Relaxed structures: ZrVAl6

One point defect at a time was put into ZrVAl6: Al-on-V antisite; Zr vacancy. The perfect cell has 32 atoms. Its lattice was held, and the atoms relaxed.

A neutral Al-on-V antisite in ZrVAl6 (P4/mmm), 32-atom cell, spin-polarized, relaxed in PBEsol (GPAW):
{"group": "I4/mmm", "cell": {"a": 8.052, "c": 15.661}, "sites": [["Al", "2a", 0, 0, 0], ["Al", "8f", 0.25, 0.25, 0.25], ["Al", "8h", 0.25, 0.25, 0], ["Al", "16n", 0, 0.2502, 0.1184], ["Al", "16n", 0, 0.2516, 0.3838], ["V", "2b", 0, 0, 0.5], ["V", "4c", 0, 0.5, 0], ["Zr", "4d", 0, 0.5, 0.25], ["Zr", "4e", 0, 0, 0.253]]}

A neutral Zr vacancy in ZrVAl6 (P4/mmm), 32-atom cell, spin-polarized, relaxed in PBEsol (GPAW):
{"group": "I4/mmm", "cell": {"a": 8.052, "c": 15.661}, "sites": [["Al", "8f", 0.25, 0.25, 0.25], ["Al", "8h", 0.241, 0.241, 0], ["Al", "16n", 0, 0.2446, 0.1308], ["Al", "16n", 0, 0.253, 0.3688], ["V", "4d", 0, 0.5, 0.25], ["V", "4e", 0, 0, 0.2539], ["Zr", "2b", 0, 0, 0.5], ["Zr", "4c", 0, 0.5, 0]]}
